Relaxed structures: ZrCoH3

In ZrCoH3, the spins of the Co atoms were started parallel, alternating in sign from one plane of Co to the next, or absent. Indices refer to the conventional cell of the ordered crystal (Cmcm). The atoms, the lattice and the sizes of the moments relaxed in each state.

ZrCoH3 (Cmcm), spins ferromagnetic, relaxed in PBEsol (doubtful: the k-mesh, or the interpolation on it, may be too coarse):
{"group": "Cmcm", "cell": {"a": 3.519, "b": 10.257, "c": 4.231}, "sites": [["Co", "4c", 0, 0.0728, 0.25], ["H", "4c", 0, 0.4253, 0.75], ["H", "8f", 0, 0.1865, 0.5063], ["Zr", "4c", 0, 0.3659, 0.25]]}

ZrCoH3 (Cmcm), no spin, relaxed in PBEsol (doubtful: the k-mesh, or the interpolation on it, may be too coarse):
{"group": "Cmcm", "cell": {"a": 3.52, "b": 10.272, "c": 4.22}, "sites": [["Co", "4c", 0, 0.0724, 0.25], ["H", "4c", 0, 0.4256, 0.75], ["H", "8f", 0, 0.186, 0.5061], ["Zr", "4c", 0, 0.3657, 0.25]]}
